Relaxed structures: CuAlSe2

A uniaxial stress strained CuAlSe2 along [110]. Positive strain is tensile. The atoms and the rest of the lattice relaxed, so that the only stress is the imposed one.

CuAlSe2 (I-42d), relaxed in LC-ωPBE (our DFT code):
{"group": "I-42d", "cell": {"a": 5.559, "c": 10.944}, "sites": [["Al", "4b", 0, 0, 0.5], ["Cu", "4a", 0, 0, 0], ["Se", "8d", 0.2439, 0.75, 0.625]]}

CuAlSe2 (I-42d), +0.75% uniaxial strain along [110], relaxed in HSE06 (our DFT code):
{"group": "Fdd2", "cell": {"a": 7.972, "b": 8.032, "c": 10.996}, "sites": [["Al", "8a", 0, 0, 0.7502], ["Cu", "8a", 0, 0, 0.2504], ["Se", "16b", 0.0034, 0.2463, 0.8747]]}

CuAlSe2 (I-42d), +0.75% uniaxial strain along [110], relaxed in PBEsol (our DFT code):
{"group": "Fdd2", "cell": {"a": 7.856, "b": 7.915, "c": 10.978}, "sites": [["Al", "8a", 0, 0, 0.7503], ["Cu", "8a", 0, 0, 0.2505], ["Se", "16b", 0.0013, 0.2488, 0.3746]]}

CuAlSe2 (I-42d), +0.75% uniaxial strain along [110], relaxed in r2SCAN (our DFT code):
{"group": "Fdd2", "cell": {"a": 7.913, "b": 7.972, "c": 10.995}, "sites": [["Al", "8a", 0, 0, 0.7502], ["Cu", "8a", 0, 0, 0.2505], ["Se", "16b", 0.0013, 0.2485, 0.8747]]}

CuAlSe2 (I-42d), +0.75% uniaxial strain along [110], relaxed in LDA (VASP):
{"group": "Fdd2", "cell": {"a": 7.794, "b": 7.853, "c": 10.909}, "sites": [["Al", "8a", 0, 0, 0.7503], ["Cu", "8a", 0, 0, 0.2505], ["Se", "16b", 0.0021, 0.2481, 0.3746]]}

CuAlSe2 (I-42d), +0.75% uniaxial strain along [110], relaxed in LC-ωPBE (our DFT code):
{"group": "Fdd2", "cell": {"a": 7.862, "b": 7.921, "c": 10.894}, "sites": [["Al", "8a", 0, 0, 0.7502], ["Cu", "8a", 0, 0, 0.2505], ["Se", "16b", 0.0031, 0.2467, 0.8746]]}

CuAlSe2 (I-42d), +1.5% uniaxial strain along [110], relaxed in HSE06 (our DFT code):
{"group": "Fdd2", "cell": {"a": 7.974, "b": 8.092, "c": 10.946}, "sites": [["Al", "8a", 0, 0, 0.7505], ["Cu", "8a", 0, 0, 0.2508], ["Se", "16b", 0.0035, 0.246, 0.8743]]}

CuAlSe2 (I-42d), +1.5% uniaxial strain along [110], relaxed in PBEsol (our DFT code):
{"group": "Fdd2", "cell": {"a": 7.856, "b": 7.974, "c": 10.926}, "sites": [["Al", "8a", 0, 0, 0.7506], ["Cu", "8a", 0, 0, 0.2509], ["Se", "16b", 0.0013, 0.249, 0.3743]]}

CuAlSe2 (I-42d), +1.5% uniaxial strain along [110], relaxed in r2SCAN (our DFT code):
{"group": "Fdd2", "cell": {"a": 7.914, "b": 8.032, "c": 10.945}, "sites": [["Al", "8a", 0, 0, 0.7505], ["Cu", "8a", 0, 0, 0.2509], ["Se", "16b", 0.0013, 0.2482, 0.8743]]}

CuAlSe2 (I-42d), +1.5% uniaxial strain along [110], relaxed in LDA (VASP):
{"group": "Fdd2", "cell": {"a": 7.794, "b": 7.911, "c": 10.856}, "sites": [["Al", "8a", 0, 0, 0.7506], ["Cu", "8a", 0, 0, 0.2509], ["Se", "16b", 0.002, 0.2483, 0.3743]]}

CuAlSe2 (I-42d), +1.5% uniaxial strain along [110], relaxed in LC-ωPBE (our DFT code):
{"group": "Fdd2", "cell": {"a": 7.862, "b": 7.98, "c": 10.844}, "sites": [["Al", "8a", 0, 0, 0.7505], ["Cu", "8a", 0, 0, 0.251], ["Se", "16b", 0.0031, 0.2464, 0.8743]]}

CuAlSe2 (I-42d), +2.25% uniaxial strain along [110], relaxed in HSE06 (our DFT code):
{"group": "Fdd2", "cell": {"a": 7.975, "b": 8.151, "c": 10.895}, "sites": [["Al", "8a", 0, 0, 0.7508], ["Cu", "8a", 0, 0, 0.2511], ["Se", "16b", 0.0036, 0.2457, 0.874]]}

CuAlSe2 (I-42d), +2.25% uniaxial strain along [110], relaxed in PBEsol (our DFT code):
{"group": "Fdd2", "cell": {"a": 7.857, "b": 8.033, "c": 10.873}, "sites": [["Al", "8a", 0, 0, 0.7509], ["Cu", "8a", 0, 0, 0.2513], ["Se", "16b", 0.0012, 0.2491, 0.3739]]}

CuAlSe2 (I-42d), +2.25% uniaxial strain along [110], relaxed in r2SCAN (our DFT code):
{"group": "Fdd2", "cell": {"a": 7.915, "b": 8.091, "c": 10.893}, "sites": [["Al", "8a", 0, 0, 0.7508], ["Cu", "8a", 0, 0, 0.2512], ["Se", "16b", 0.0014, 0.248, 0.874]]}

CuAlSe2 (I-42d), +2.25% uniaxial strain along [110], relaxed in LDA (VASP):
{"group": "Fdd2", "cell": {"a": 7.794, "b": 7.97, "c": 10.803}, "sites": [["Al", "8a", 0, 0, 0.7509], ["Cu", "8a", 0, 0, 0.2513], ["Se", "16b", 0.002, 0.2484, 0.3739]]}

CuAlSe2 (I-42d), +2.25% uniaxial strain along [110], relaxed in LC-ωPBE (our DFT code):
{"group": "Fdd2", "cell": {"a": 7.864, "b": 8.039, "c": 10.793}, "sites": [["Al", "8a", 0, 0, 0.7507], ["Cu", "8a", 0, 0, 0.2514], ["Se", "16b", 0.0031, 0.2461, 0.8739]]}

CuAlSe2 (I-42d), +2.25% uniaxial strain along [110], other dimensions held, relaxed in HSE06 (our DFT code):
{"group": "Fdd2", "cell": {"a": 7.972, "b": 8.151, "c": 11.046}, "sites": [["Al", "8a", 0, 0, 0.7507], ["Cu", "8a", 0, 0, 0.2511], ["Se", "16b", 0.0038, 0.2454, 0.8741]]}

CuAlSe2 (I-42d), +2.25% uniaxial strain along [110], other dimensions held, relaxed in PBEsol (our DFT code):
{"group": "Fdd2", "cell": {"a": 7.856, "b": 8.033, "c": 11.03}, "sites": [["Al", "8a", 0, 0, 0.7508], ["Cu", "8a", 0, 0, 0.2512], ["Se", "16b", 0.0012, 0.2492, 0.374]]}

CuAlSe2 (I-42d), +2.25% uniaxial strain along [110], other dimensions held, relaxed in r2SCAN (our DFT code):
{"group": "Fdd2", "cell": {"a": 7.913, "b": 8.091, "c": 11.046}, "sites": [["Al", "8a", 0, 0, 0.7507], ["Cu", "8a", 0, 0, 0.2512], ["Se", "16b", 0.0015, 0.2478, 0.874]]}

CuAlSe2 (I-42d), +2.25% uniaxial strain along [110], other dimensions held, relaxed in LDA (VASP):
{"group": "Fdd2", "cell": {"a": 7.795, "b": 7.97, "c": 10.96}, "sites": [["Al", "8a", 0, 0, 0.7508], ["Cu", "8a", 0, 0, 0.2513], ["Se", "16b", 0.0019, 0.2485, 0.374]]}

CuAlSe2 (I-42d), +2.25% uniaxial strain along [110], other dimensions held, relaxed in LC-ωPBE (our DFT code):
{"group": "Fdd2", "cell": {"a": 7.862, "b": 8.039, "c": 10.943}, "sites": [["Al", "8a", 0, 0, 0.7507], ["Cu", "8a", 0, 0, 0.2513], ["Se", "16b", 0.0034, 0.2458, 0.874]]}
